Y3Ag2Ir (P-3m1)

This crystal was built from YIr (Pm-3m) by replacing 66.7% of the Ir by Ag in an ordered pattern.

How was it computed?
We optimised the atoms and lattice with plane-wave PBEsol in VASP, keeping the symmetry. For comparison we relaxed it with the machine-learned potential PET-OMAD-S.

Computing times, on virtual CPUs of a shared Intel Xeon server
Method | k-points | One run
PBEsol (VASP) | 9×9×6 | 2.7 min on 1 CPU
revTPSS (VASP) | 9×9×6 | 3.9 min on 2 CPUs
PET-OMAD-S | n/a | under 1 s on 1 CPU
One run is the wall time to compute the 6-atom cell from scratch, at fixed geometry with those k-points, plus any analysis of its bands, orbitals and charges, which differs between methods.

The thermal expansion is from quasi-harmonic theory to first order, for the perfect crystal. Against 85 measured crystals, PBEsol's mean coefficient was typically 8% off in insulators and 12% in metals, mostly too low, and one time in ten a quarter off or more. The phonons were computed in supercells, with k-meshes of their own and a smearing of 0.3 eV. The learned potential's expansion is only a rough guide: typically 10% off PBEsol's, and at times a third or more. A metal's electrons add a small part, which the learned potential leaves out. The heat capacity is that of harmonic phonons and any free electrons at the static lattice, with the work of expansion. Against 97 measured crystals, PBEsol's heat capacity was typically 1.5% off, and one time in ten 5% or more.

Where are the atoms?
The crystal is trigonal (P-3m1). Its primitive cell in JSON:
{"lattice_angstrom": [[3.4957, 0.0, 3.4957], [0.0, 3.4957, 3.4957], [-3.5194, -3.5194, 3.5194]], "species": ["Y", "Y", "Y", "Ag", "Ag", "Ir"], "fractional": [[0.3333, 0.3333, 0.8333], [0.6667, 0.6667, 0.1869], [0.0, 0.0, 0.4797], [0.0, 0.0, 0.9805], [0.6667, 0.6667, 0.6862], [0.3333, 0.3333, 0.3333]]}

What is known of its stability?
At 0 K, PBEsol finds no imaginary vibration at the zone centre. Its PBEsol energy of mixing from YIr and YAg in the Pm-3m structure is −33 meV/atom.

What does the calculation predict?
Property | Method and value
Formation energy (eV/atom) | PBEsol gives −0.517, PET-OMAD-S gives −0.517
Volume per atom (Å³) | PBEsol gives 21.50, PET-OMAD-S gives 21.43
Mean linear thermal expansion coefficient at 300 K (10⁻⁶/K) | PBEsol gives 11.8, PET-OMAD-S gives 12.1
Heat capacity at constant pressure at 300 K (J/(K·mol of atoms)) | PBEsol gives 25.2, PET-OMAD-S gives 24.8

It has no band gap in PBEsol.